Relaxed structures: GaAl3BAs5

Biaxial strain was applied to GaAl3BAs5 in the (0001) plane. Positive strain is tensile. Indices refer to the conventional cell of the ordered crystal (R3m). The atoms and the rest of the lattice relaxed, so that the only stress is the imposed one.

GaAl3BAs5 (R3m), relaxed in HSE06:
{"group": "R3m", "cell": {"a": 3.897, "c": 48.165}, "sites": [["Al", "3a", 0, 0, 0.5963], ["Al", "3a", 0, 0, 0.8036], ["Al", "3a", 0, 0, 0.9988], ["As", "3a", 0, 0, 0.0497], ["As", "3a", 0, 0, 0.2446], ["As", "3a", 0, 0, 0.4521], ["As", "3a", 0, 0, 0.6472], ["As", "3a", 0, 0, 0.8549], ["B", "3a", 0, 0, 0.2015], ["Ga", "3a", 0, 0, 0.4013]]}

GaAl3BAs5 (R3m), -1.5% biaxial strain in the (0001) plane, relaxed in HSE06:
{"group": "R3m", "cell": {"a": 3.839, "c": 48.497}, "sites": [["Al", "3a", 0, 0, 0.001], ["Al", "3a", 0, 0, 0.196], ["Al", "3a", 0, 0, 0.4035], ["As", "3a", 0, 0, 0.1451], ["As", "3a", 0, 0, 0.3531], ["As", "3a", 0, 0, 0.5481], ["As", "3a", 0, 0, 0.7557], ["As", "3a", 0, 0, 0.9505], ["B", "3a", 0, 0, 0.7985], ["Ga", "3a", 0, 0, 0.5984]]}

GaAl3BAs5 (R3m), -1.5% biaxial strain in the (0001) plane, relaxed in PBEsol:
{"group": "R3m", "cell": {"a": 3.83, "c": 48.45}, "sites": [["Al", "3a", 0, 0, 0.5965], ["Al", "3a", 0, 0, 0.804], ["Al", "3a", 0, 0, 0.9992], ["As", "3a", 0, 0, 0.0496], ["As", "3a", 0, 0, 0.2441], ["As", "3a", 0, 0, 0.4518], ["As", "3a", 0, 0, 0.6468], ["As", "3a", 0, 0, 0.8549], ["B", "3a", 0, 0, 0.2014], ["Ga", "3a", 0, 0, 0.4017]]}

GaAl3BAs5 (R3m), -1.5% biaxial strain in the (0001) plane, relaxed in r2SCAN:
{"group": "R3m", "cell": {"a": 3.842, "c": 48.41}, "sites": [["Al", "3a", 0, 0, 0.0009], ["Al", "3a", 0, 0, 0.1963], ["Al", "3a", 0, 0, 0.4035], ["As", "3a", 0, 0, 0.1453], ["As", "3a", 0, 0, 0.353], ["As", "3a", 0, 0, 0.5482], ["As", "3a", 0, 0, 0.7555], ["As", "3a", 0, 0, 0.9504], ["B", "3a", 0, 0, 0.7985], ["Ga", "3a", 0, 0, 0.5984]]}

GaAl3BAs5 (R3m), -0.75% biaxial strain in the (0001) plane, relaxed in HSE06:
{"group": "R3m", "cell": {"a": 3.868, "c": 48.33}, "sites": [["Al", "3a", 0, 0, 0.0011], ["Al", "3a", 0, 0, 0.1962], ["Al", "3a", 0, 0, 0.4036], ["As", "3a", 0, 0, 0.1451], ["As", "3a", 0, 0, 0.353], ["As", "3a", 0, 0, 0.548], ["As", "3a", 0, 0, 0.7556], ["As", "3a", 0, 0, 0.9504], ["B", "3a", 0, 0, 0.7985], ["Ga", "3a", 0, 0, 0.5985]]}

GaAl3BAs5 (R3m), -0.75% biaxial strain in the (0001) plane, relaxed in PBEsol:
{"group": "R3m", "cell": {"a": 3.859, "c": 48.271}, "sites": [["Al", "3a", 0, 0, 0.5964], ["Al", "3a", 0, 0, 0.8038], ["Al", "3a", 0, 0, 0.9991], ["As", "3a", 0, 0, 0.0497], ["As", "3a", 0, 0, 0.2443], ["As", "3a", 0, 0, 0.4519], ["As", "3a", 0, 0, 0.647], ["As", "3a", 0, 0, 0.8549], ["B", "3a", 0, 0, 0.2014], ["Ga", "3a", 0, 0, 0.4015]]}

GaAl3BAs5 (R3m), -0.75% biaxial strain in the (0001) plane, relaxed in r2SCAN:
{"group": "R3m", "cell": {"a": 3.871, "c": 48.246}, "sites": [["Al", "3a", 0, 0, 0.5965], ["Al", "3a", 0, 0, 0.8036], ["Al", "3a", 0, 0, 0.999], ["As", "3a", 0, 0, 0.0497], ["As", "3a", 0, 0, 0.2446], ["As", "3a", 0, 0, 0.452], ["As", "3a", 0, 0, 0.6471], ["As", "3a", 0, 0, 0.8547], ["B", "3a", 0, 0, 0.2016], ["Ga", "3a", 0, 0, 0.4014]]}

GaAl3BAs5 (R3m), +0.75% biaxial strain in the (0001) plane, relaxed in HSE06:
{"group": "R3m", "cell": {"a": 3.927, "c": 48.004}, "sites": [["Al", "3a", 0, 0, 0.5962], ["Al", "3a", 0, 0, 0.8034], ["Al", "3a", 0, 0, 0.9987], ["As", "3a", 0, 0, 0.0498], ["As", "3a", 0, 0, 0.2447], ["As", "3a", 0, 0, 0.4522], ["As", "3a", 0, 0, 0.6473], ["As", "3a", 0, 0, 0.8549], ["B", "3a", 0, 0, 0.2016], ["Ga", "3a", 0, 0, 0.4012]]}

GaAl3BAs5 (R3m), +0.75% biaxial strain in the (0001) plane, relaxed in PBEsol:
{"group": "R3m", "cell": {"a": 3.918, "c": 47.92}, "sites": [["Al", "3a", 0, 0, 0.5962], ["Al", "3a", 0, 0, 0.8034], ["Al", "3a", 0, 0, 0.9988], ["As", "3a", 0, 0, 0.0499], ["As", "3a", 0, 0, 0.2446], ["As", "3a", 0, 0, 0.4521], ["As", "3a", 0, 0, 0.6473], ["As", "3a", 0, 0, 0.8549], ["B", "3a", 0, 0, 0.2014], ["Ga", "3a", 0, 0, 0.4012]]}

GaAl3BAs5 (R3m), +0.75% biaxial strain in the (0001) plane, relaxed in r2SCAN:
{"group": "R3m", "cell": {"a": 3.929, "c": 47.927}, "sites": [["Al", "3a", 0, 0, 0.0013], ["Al", "3a", 0, 0, 0.1968], ["Al", "3a", 0, 0, 0.4037], ["As", "3a", 0, 0, 0.1453], ["As", "3a", 0, 0, 0.3526], ["As", "3a", 0, 0, 0.5478], ["As", "3a", 0, 0, 0.7551], ["As", "3a", 0, 0, 0.9502], ["B", "3a", 0, 0, 0.7984], ["Ga", "3a", 0, 0, 0.5988]]}

GaAl3BAs5 (R3m), +1.5% biaxial strain in the (0001) plane, relaxed in HSE06:
{"group": "R3m", "cell": {"a": 3.956, "c": 47.848}, "sites": [["Al", "3a", 0, 0, 0.5961], ["Al", "3a", 0, 0, 0.8033], ["Al", "3a", 0, 0, 0.9986], ["As", "3a", 0, 0, 0.0498], ["As", "3a", 0, 0, 0.2449], ["As", "3a", 0, 0, 0.4523], ["As", "3a", 0, 0, 0.6474], ["As", "3a", 0, 0, 0.8549], ["B", "3a", 0, 0, 0.2016], ["Ga", "3a", 0, 0, 0.4011]]}

GaAl3BAs5 (R3m), +1.5% biaxial strain in the (0001) plane, relaxed in PBEsol:
{"group": "R3m", "cell": {"a": 3.947, "c": 47.749}, "sites": [["Al", "3a", 0, 0, 0.5961], ["Al", "3a", 0, 0, 0.8033], ["Al", "3a", 0, 0, 0.9987], ["As", "3a", 0, 0, 0.05], ["As", "3a", 0, 0, 0.2448], ["As", "3a", 0, 0, 0.4523], ["As", "3a", 0, 0, 0.6474], ["As", "3a", 0, 0, 0.8549], ["B", "3a", 0, 0, 0.2014], ["Ga", "3a", 0, 0, 0.4011]]}

GaAl3BAs5 (R3m), +1.5% biaxial strain in the (0001) plane, relaxed in r2SCAN:
{"group": "R3m", "cell": {"a": 3.959, "c": 47.772}, "sites": [["Al", "3a", 0, 0, 0.0014], ["Al", "3a", 0, 0, 0.1969], ["Al", "3a", 0, 0, 0.4038], ["As", "3a", 0, 0, 0.1453], ["As", "3a", 0, 0, 0.3525], ["As", "3a", 0, 0, 0.5478], ["As", "3a", 0, 0, 0.7549], ["As", "3a", 0, 0, 0.9501], ["B", "3a", 0, 0, 0.7984], ["Ga", "3a", 0, 0, 0.599]]}

GaAl3BAs5 (R3m), +1.5% biaxial strain in the (0001) plane, other dimensions held, relaxed in HSE06:
{"group": "R3m", "cell": {"a": 3.956, "c": 48.166}, "sites": [["Al", "3a", 0, 0, 0.5962], ["Al", "3a", 0, 0, 0.8033], ["Al", "3a", 0, 0, 0.9986], ["As", "3a", 0, 0, 0.0498], ["As", "3a", 0, 0, 0.2448], ["As", "3a", 0, 0, 0.4523], ["As", "3a", 0, 0, 0.6473], ["As", "3a", 0, 0, 0.8549], ["B", "3a", 0, 0, 0.2017], ["Ga", "3a", 0, 0, 0.4011]]}

GaAl3BAs5 (R3m), +1.5% biaxial strain in the (0001) plane, other dimensions held, relaxed in PBEsol:
{"group": "R3m", "cell": {"a": 3.947, "c": 48.095}, "sites": [["Al", "3a", 0, 0, 0.5962], ["Al", "3a", 0, 0, 0.8034], ["Al", "3a", 0, 0, 0.9987], ["As", "3a", 0, 0, 0.0499], ["As", "3a", 0, 0, 0.2447], ["As", "3a", 0, 0, 0.4522], ["As", "3a", 0, 0, 0.6473], ["As", "3a", 0, 0, 0.8549], ["B", "3a", 0, 0, 0.2015], ["Ga", "3a", 0, 0, 0.4012]]}

GaAl3BAs5 (R3m), +1.5% biaxial strain in the (0001) plane, other dimensions held, relaxed in r2SCAN:
{"group": "R3m", "cell": {"a": 3.959, "c": 48.084}, "sites": [["Al", "3a", 0, 0, 0.0013], ["Al", "3a", 0, 0, 0.1969], ["Al", "3a", 0, 0, 0.4038], ["As", "3a", 0, 0, 0.1453], ["As", "3a", 0, 0, 0.3525], ["As", "3a", 0, 0, 0.5478], ["As", "3a", 0, 0, 0.755], ["As", "3a", 0, 0, 0.9501], ["B", "3a", 0, 0, 0.7983], ["Ga", "3a", 0, 0, 0.5989]]}
